CsMnInF6 (Imma)

The starting structure is that of CsCuInF6 (Imma), with Cu replaced by Mn.

Method
VASP relaxed the atoms and the lattice in PBE+U, with PBE PAW potentials (F, Mn_pv, In_d, Cs_sv), a 520 eV cutoff, Gaussian smearing of 0.05 eV, U = 3.9 eV on Mn d and 4×4×4 k-points along the computed cell's own vectors. r2SCAN was run once at that geometry, with no U, from the same starting spins. The spins are collinear and spin–orbit coupling is left out, so no moment has an orbital part. An atom's moment is the part within a sphere round it, so the atoms' moments needn't add up to the cell's. In a test, such moments on V to Ni lay typically 0.2 to 0.4 μB from measured ordered moments. In a test, a search of spin orders like the one below ended with antiparallel spins for three in four known antiferromagnets, and with parallel ones for seven in eight ferromagnets.

Computing times, on virtual CPUs of a shared server
Method | k-points | Work | Runs | Total CPU time
PBE+U (VASP) | 4×4×4 | 1 cell of 18 atoms, relaxed | 5 | 2.7 h
r2SCAN (VASP) | 4×4×4 | 1 cell of 18 atoms, fixed geometry | 1 | 87 min
A total includes any relaxation, mostly from another method's geometry, and further runs for band edges, spin states, other properties or references, whose cells and meshes can differ.

The PBE+U formation energy is against the pure elements, each relaxed by the same method but with no U on Mn. It includes the fitted corrections of Wang et al. (2021) that the Materials Project uses: −0.462 eV for each F and −1.668 eV for each Mn. In a test on known compounds, such values lay typically 0.05 eV per atom from measured enthalpies, and over 0.18 in one case of ten. It doesn't show whether the crystal is stable against other compounds.

Results
Property | Method and value
Net spin moment of the 18-atom cell | PBE+U gives 0.00 μB, r2SCAN gives 0.00 μB
Formation energy | PBE+U gives −2.981 eV/atom
Volume | PBE+U gives 19.21 Å³ per atom

In PBE+U the state given has antiparallel spins that cancel, and a gap at the computed k-points. Its spins started with sizes of 5 μB on Mn. The crystal was first relaxed from a start with parallel spins, and one other pattern of signs was then tried at that geometry. That lay 7 meV per atom of Mn below the first state, so it was relaxed in its turn and is the one given. The first had parallel spins, with a net moment of 10.00 μB for this cell. So small a difference leaves the true order open. The relaxation kept the symmetry of the atoms and their starting spins. Any distortions of under 0.02 Å were then averaged out.

Structure
The crystal is orthorhombic (Imma). Its 18-atom cell in extended XYZ format, in Å:
18
Lattice="-3.8701 3.9942 5.5928 3.8701 -3.9942 5.5928 3.8701 3.9942 -5.5928" pbc="T T T"
F 0 1.997 0.789
F 0 1.997 7.625
F 2.341 -0.432 4.237
F -2.341 4.426 4.237
F 1.529 3.562 -1.355
F 2.341 4.426 4.237
F 3.87 1.997 4.804
F 3.87 1.997 -2.032
F 1.529 4.426 1.355
F 6.211 -0.432 1.355
F 2.341 0.432 6.948
F 1.529 -0.432 1.355
Mn 1.935 1.997 -2.796
Mn 1.935 -1.997 2.796
In 0 0 0
In 0 3.994 0
Cs 3.87 1.997 1.102
Cs 0 1.997 4.491

Spin moments in μB, in the same order of atoms:
PBE+U: 0.00 0.00 −0.01 0.01 0.01 −0.01 0.00 0.00 −0.01 0.01 0.01 −0.01 4.67 −4.67 0.00 0.00 0.00 0.00
r2SCAN: 0.00 0.00 −0.02 0.02 0.02 −0.02 0.00 0.00 −0.02 0.02 0.02 −0.02 4.61 −4.61 0.00 0.00 0.00 0.00